Orthorhombic Ca3In2P4 from first principles

Ca3In2P4 was built from Ca3In2As4 (Pnnm) by replacing As by P.

PBEsol: plane-wave DFT (VASP), gave the structure
PBE0@PBE: hybrid DFT (GPAW), at the PBEsol geometry
SevenNet-0: machine-learned potential, relaxed for itself

Computing times, on virtual CPUs of a shared server
Method | k-points | One run
PBEsol (VASP) | 3×1×5 | not given
PBE0@PBE (GPAW) | 2×1×3 | 2 min on 4 CPUs
SevenNet-0 | n/a | under 1 s on 1 CPU
One run is the wall time to compute the 18-atom cell from scratch, at fixed geometry with those k-points, plus any analysis of its bands, orbitals and charges, which differs between methods.

The formation energy's elemental references include orthorhombic P.

Band gap (eV): PBEsol gives 0.70, PBE0@PBE gives 2.14
Formation energy (eV/atom): PBEsol gives −0.836, SevenNet-0 gives −0.835
Volume per atom (Å³): PBEsol gives 23.23, SevenNet-0 gives 24.19
Bulk modulus (GPa): SevenNet-0 gives 53
Harmonic-mean electron mass (m_e): PBEsol gives 0.215
Harmonic-mean hole mass (m_e): PBEsol gives 0.20

In PBEsol the gap is direct; the valence edge is mainly P p. Local-orbital PBEsol in the program SIESTA disagrees on the harmonic-mean electron mass, giving 0.347 m_e.

At 0 K, SevenNet-0 finds no imaginary vibration in a supercell of 72 atoms.

Orthorhombic, Pnnm (No. 58), with a = 6.392 Å, b = 15.665 Å, c = 4.176 Å
Ca 4g (0.726, 0.1955, 0), 2a (0, 0, 0)
P 4g (0.256, 0.4303, 0), 4g (0.229, 0.1725, 0)
In 4g (0.141, 0.5888, 0)